Relaxed structures: TaMo3N4

One point defect at a time was put into TaMo3N4: Mo vacancy (site 1 of 2); Mo vacancy (site 2 of 2); Mo-on-Ta antisite. The perfect cell has 32 atoms. Its lattice was held, and the atoms relaxed.

A neutral Mo vacancy (site 1 of 2) in TaMo3N4 (P-6m2), 32-atom cell, relaxed in PBEsol (VASP):
{"group": "P-6m2", "cell": {"a": 5.716, "c": 11.349}, "sites": [["Mo", "2g", 0, 0, 0.2642], ["Mo", "3k", 0.5027, 0.0054, 0.5], ["Mo", "6n", 0.0119, 0.506, 0.253], ["N", "2h", "1/3", "2/3", 0.3855], ["N", "2i", "2/3", "1/3", 0.1285], ["N", "6n", 0.167, 0.334, 0.1246], ["N", "6n", 0.3357, 0.1678, 0.3754], ["Ta", "1a", 0, 0, 0], ["Ta", "3j", 0.5001, 0.0002, 0]]}

A neutral Mo vacancy (site 2 of 2) in TaMo3N4 (P-6m2), 32-atom cell, relaxed in PBEsol (VASP):
{"group": "P3m1", "cell": {"a": 5.716, "c": 11.349}, "sites": [["Mo", "1a", 0, 0, 0.4925], ["Mo", "1a", 0, 0, 0.7489], ["Mo", "3d", 0.0189, 0.5094, 0.2503], ["Mo", "3d", 0.5026, 0.0053, 0.4985], ["Mo", "3d", 0.5047, 0.0094, 0.7483], ["N", "1b", "1/3", "2/3", 0.382], ["N", "1b", "1/3", "2/3", 0.6195], ["N", "1c", "2/3", "1/3", 0.1302], ["N", "1c", "2/3", "1/3", 0.8752], ["N", "3d", 0.1666, 0.3331, 0.8755], ["N", "3d", 0.171, 0.342, 0.1259], ["N", "3d", 0.3315, 0.1658, 0.6173], ["N", "3d", 0.3384, 0.1692, 0.3801], ["Ta", "1a", 0, 0, 0.0084], ["Ta", "3d", 0.0013, 0.5007, 0.0014]]}

A neutral Mo-on-Ta antisite in TaMo3N4 (P-6m2), 32-atom cell, relaxed in PBEsol (VASP):
{"group": "P-6m2", "cell": {"a": 5.716, "c": 11.349}, "sites": [["Mo", "1a", 0, 0, 0], ["Mo", "1b", 0, 0, 0.5], ["Mo", "2g", 0, 0, 0.251], ["Mo", "3k", 0.5002, 0.0004, 0.5], ["Mo", "6n", 0.0017, 0.5008, 0.2515], ["N", "2h", "1/3", "2/3", 0.3803], ["N", "2i", "2/3", "1/3", 0.1241], ["N", "6n", 0.167, 0.334, 0.1232], ["N", "6n", 0.3329, 0.1665, 0.3798], ["Ta", "3j", 0.0011, 0.5005, 0]]}
